Relaxed structures: LiAg2PCl6

Biaxial strain was applied to LiAg2PCl6 in the (0001) plane. Positive strain is tensile. Indices refer to the conventional cell of the ordered crystal (R3). The atoms and the rest of the lattice relaxed, so that the only stress is the imposed one.

LiAg2PCl6 (R3), relaxed in HSE06+D3 (VASP):
{"group": "R3", "cell": {"a": 7.132, "c": 22.549}, "sites": [["Ag", "3a", 0, 0, 0.4151], ["Ag", "3a", 0, 0, 0.7121], ["Cl", "9b", 0.0097, 0.6898, 0.0414], ["Cl", "9b", 0.0896, 0.4023, 0.2294], ["Li", "3a", 0, 0, 0.0453], ["P", "3a", 0, 0, 0.5233]]}

LiAg2PCl6 (R3), relaxed in rev-vdW-DF2 (Quantum ESPRESSO):
{"group": "R3", "cell": {"a": 7.077, "c": 22.262}, "sites": [["Ag", "3a", 0, 0, 0.2925], ["Ag", "3a", 0, 0, 0.5819], ["Cl", "9b", 0.0208, 0.2718, 0.4341], ["Cl", "9b", 0.0235, 0.6825, 0.6292], ["Li", "3a", 0, 0, 0.9523], ["P", "3a", 0, 0, 0.4751]]}

LiAg2PCl6 (R3), -1% biaxial strain in the (0001) plane, relaxed in HSE06+D3 (VASP):
{"group": "R3", "cell": {"a": 7.06, "c": 22.893}, "sites": [["Ag", "3a", 0, 0, 0.4187], ["Ag", "3a", 0, 0, 0.7104], ["Cl", "9b", 0.0095, 0.6522, 0.7065], ["Cl", "9b", 0.0857, 0.401, 0.2297], ["Li", "3a", 0, 0, 0.0463], ["P", "3a", 0, 0, 0.5241]]}

LiAg2PCl6 (R3), -1% biaxial strain in the (0001) plane, relaxed in rev-vdW-DF2 (Quantum ESPRESSO):
{"group": "R3", "cell": {"a": 6.995, "c": 22.595}, "sites": [["Ag", "3a", 0, 0, 0.4216], ["Ag", "3a", 0, 0, 0.7062], ["Cl", "9b", 0.003, 0.6451, 0.7026], ["Cl", "9b", 0.0766, 0.3944, 0.2331], ["Li", "3a", 0, 0, 0.0474], ["P", "3a", 0, 0, 0.5261]]}

LiAg2PCl6 (R3), -1% biaxial strain in the (0001) plane, relaxed in r2SCAN+D3(BJ) (VASP):
{"group": "R3", "cell": {"a": 6.907, "c": 22.548}, "sites": [["Ag", "3a", 0, 0, 0.4247], ["Ag", "3a", 0, 0, 0.7017], ["Cl", "9b", 0.0003, 0.64, 0.7015], ["Cl", "9b", 0.0753, 0.3967, 0.234], ["Li", "3a", 0, 0, 0.0475], ["P", "3a", 0, 0, 0.5277]]}

LiAg2PCl6 (R3), -2% biaxial strain in the (0001) plane, relaxed in HSE06+D3 (VASP):
{"group": "R3", "cell": {"a": 6.988, "c": 23.214}, "sites": [["Ag", "3a", 0, 0, 0.2906], ["Ag", "3a", 0, 0, 0.5776], ["Cl", "9b", 0.0187, 0.2685, 0.4362], ["Cl", "9b", 0.0246, 0.6864, 0.6279], ["Li", "3a", 0, 0, 0.9569], ["P", "3a", 0, 0, 0.4745]]}

LiAg2PCl6 (R3), -2% biaxial strain in the (0001) plane, relaxed in rev-vdW-DF2 (Quantum ESPRESSO):
{"group": "R3", "cell": {"a": 6.925, "c": 22.841}, "sites": [["Ag", "3a", 0, 0, 0.4241], ["Ag", "3a", 0, 0, 0.7053], ["Cl", "9b", 0.0262, 0.6923, 0.0347], ["Cl", "9b", 0.0728, 0.393, 0.2335], ["Li", "3a", 0, 0, 0.0475], ["P", "3a", 0, 0, 0.5269]]}

LiAg2PCl6 (R3), -2% biaxial strain in the (0001) plane, relaxed in r2SCAN+D3(BJ) (VASP):
{"group": "R3", "cell": {"a": 6.837, "c": 22.816}, "sites": [["Ag", "3a", 0, 0, 0.4279], ["Ag", "3a", 0, 0, 0.702], ["Cl", "9b", 0.0319, 0.6932, 0.0343], ["Cl", "9b", 0.0725, 0.3944, 0.2351], ["Li", "3a", 0, 0, 0.0409], ["P", "3a", 0, 0, 0.5292]]}

LiAg2PCl6 (R3), -3% biaxial strain in the (0001) plane, relaxed in HSE06+D3 (VASP):
{"group": "R3", "cell": {"a": 6.917, "c": 23.455}, "sites": [["Ag", "3a", 0, 0, 0.4248], ["Ag", "3a", 0, 0, 0.7084], ["Cl", "9b", 0.0009, 0.6422, 0.7043], ["Cl", "9b", 0.08, 0.3964, 0.2308], ["Li", "3a", 0, 0, 0.0432], ["P", "3a", 0, 0, 0.5263]]}

LiAg2PCl6 (R3), -3% biaxial strain in the (0001) plane, relaxed in rev-vdW-DF2 (Quantum ESPRESSO):
{"group": "R3", "cell": {"a": 6.854, "c": 23.05}, "sites": [["Ag", "3a", 0, 0, 0.4261], ["Ag", "3a", 0, 0, 0.7046], ["Cl", "9b", 0.0307, 0.6935, 0.0336], ["Cl", "9b", 0.0691, 0.3913, 0.2337], ["Li", "3a", 0, 0, 0.048], ["P", "3a", 0, 0, 0.5275]]}

LiAg2PCl6 (R3), -3% biaxial strain in the (0001) plane, relaxed in r2SCAN+D3(BJ) (VASP):
{"group": "R3", "cell": {"a": 6.767, "c": 22.939}, "sites": [["Ag", "3a", 0, 0, 0.4285], ["Ag", "3a", 0, 0, 0.7009], ["Cl", "9b", 0.0354, 0.6956, 0.0329], ["Cl", "9b", 0.0682, 0.3931, 0.2346], ["Li", "3a", 0, 0, 0.0471], ["P", "3a", 0, 0, 0.529]]}

LiAg2PCl6 (R3), -3% biaxial strain in the (0001) plane, other dimensions held, relaxed in HSE06+D3 (VASP):
{"group": "R3", "cell": {"a": 6.917, "c": 22.571}, "sites": [["Ag", "3a", 0, 0, 0.4215], ["Ag", "3a", 0, 0, 0.7109], ["Cl", "9b", 0.005, 0.6457, 0.7026], ["Cl", "9b", 0.0778, 0.3971, 0.2321], ["Li", "3a", 0, 0, 0.0453], ["P", "3a", 0, 0, 0.5264]]}

LiAg2PCl6 (R3), -3% biaxial strain in the (0001) plane, other dimensions held, relaxed in rev-vdW-DF2 (Quantum ESPRESSO):
{"group": "R3", "cell": {"a": 6.854, "c": 22.339}, "sites": [["Ag", "3a", 0, 0, 0.4226], ["Ag", "3a", 0, 0, 0.706], ["Cl", "9b", 0.0022, 0.6398, 0.699], ["Cl", "9b", 0.0679, 0.391, 0.234], ["Li", "3a", 0, 0, 0.0534], ["P", "3a", 0, 0, 0.527]]}

LiAg2PCl6 (R3), -3% biaxial strain in the (0001) plane, other dimensions held, relaxed in r2SCAN+D3(BJ) (VASP):
{"group": "R3", "cell": {"a": 6.767, "c": 22.342}, "sites": [["Ag", "3a", 0, 0, 0.4256], ["Ag", "3a", 0, 0, 0.7023], ["Cl", "9b", 0.0323, 0.6981, 0.0316], ["Cl", "9b", 0.0668, 0.3933, 0.2348], ["Li", "3a", 0, 0, 0.0526], ["P", "3a", 0, 0, 0.5285]]}
